Relaxed structures: Mo

In pure Mo, one Mo atom in 32 was replaced by Ta, W or Pb. All runs used one cell of 32 atoms, in which the atoms and the lattice relaxed.

Ta substituting for Mo in Mo (Im-3m), 1 in 32, relaxed in PBE (VASP):
{"group": "Fm-3m", "cell": {"a": 12.666}, "sites": [["Mo", "4b", 0, 0, 0.5], ["Mo", "8c", 0.25, 0.25, 0.25], ["Mo", "24d", 0, 0.25, 0.25], ["Mo", "24e", 0, 0, 0.2504], ["Mo", "32f", 0.1247, 0.1247, 0.3753], ["Mo", "32f", 0.126, 0.126, 0.126], ["Ta", "4a", 0, 0, 0]]}

Pb substituting for Mo in Mo (Im-3m), 1 in 32, relaxed in PBE (VASP):
{"group": "Fm-3m", "cell": {"a": 12.706}, "sites": [["Mo", "4b", 0, 0, 0.5], ["Mo", "8c", 0.25, 0.25, 0.25], ["Mo", "24d", 0, 0.25, 0.25], ["Mo", "24e", 0, 0, 0.2513], ["Mo", "32f", 0.1241, 0.1241, 0.3759], ["Mo", "32f", 0.1294, 0.1294, 0.1294], ["Pb", "4a", 0, 0, 0]]}
